Computed properties of Al4AsSb3 (P3m1)

This crystal was derived from Ga4AsSb3 (P3m1; itself made from GaSb by substitution) by replacing Ga by Al.

The geometry is from PBE (VASP, 450 eV cutoff) under symmetry constraints. Single-point runs followed with rSCAN (VASP). Values from the machine-learned potential PET-MAD-S 1.6 follow a separate relaxation.

Computing times, on virtual CPUs of a shared server
Method | k-points | One run
PBE (VASP) | 9×9×3 | 98 s on 1 CPU
rSCAN (VASP) | 9×9×3 | 6.3 min on 1 CPU
PET-MAD-S 1.6 | n/a | under 1 s on 1 CPU
One run is the wall time to compute the 8-atom cell from scratch, at fixed geometry with those k-points, plus any analysis of its bands, orbitals and charges, which differs between methods.

Property | Method and value
Band gap (eV) | PBE gives 0.22, rSCAN gives 0.56
Formation energy (eV/atom) | PBE gives −0.212, PET-MAD-S 1.6 gives −0.312
Volume per atom (Å³) | PBE gives 28.53, PET-MAD-S 1.6 gives 27.86
Bulk modulus (GPa) | PBE gives 52, PET-MAD-S 1.6 gives 55
Harmonic-mean electron mass (m_e) | rSCAN gives 0.129
Harmonic-mean hole mass (m_e) | rSCAN gives 0.23
Shear modulus (GPa) | PBE gives 30, PET-MAD-S 1.6 gives 30
Highest TO phonon at Γ (cm⁻¹) | PBE gives 342, PET-MAD-S 1.6 gives 352

The PBE gap is so narrow that the bands may be crossed or inverted.

At 0 K, PBE finds no imaginary vibration at the zone centre.

The crystal is trigonal, P3m1 (No. 156), with a = 4.309 Å, c = 14.194 Å. Its sites are Al 1b (1/3, 2/3, 0.7383), 1a (0, 0, 0.9961), 1b (1/3, 2/3, 0.2533), 1a (0, 0, 0.5109); As 1b (1/3, 2/3, 0.5621); Sb 1a (0, 0, 0.8061), 1b (1/3, 2/3, 0.0631), 1a (0, 0, 0.3203).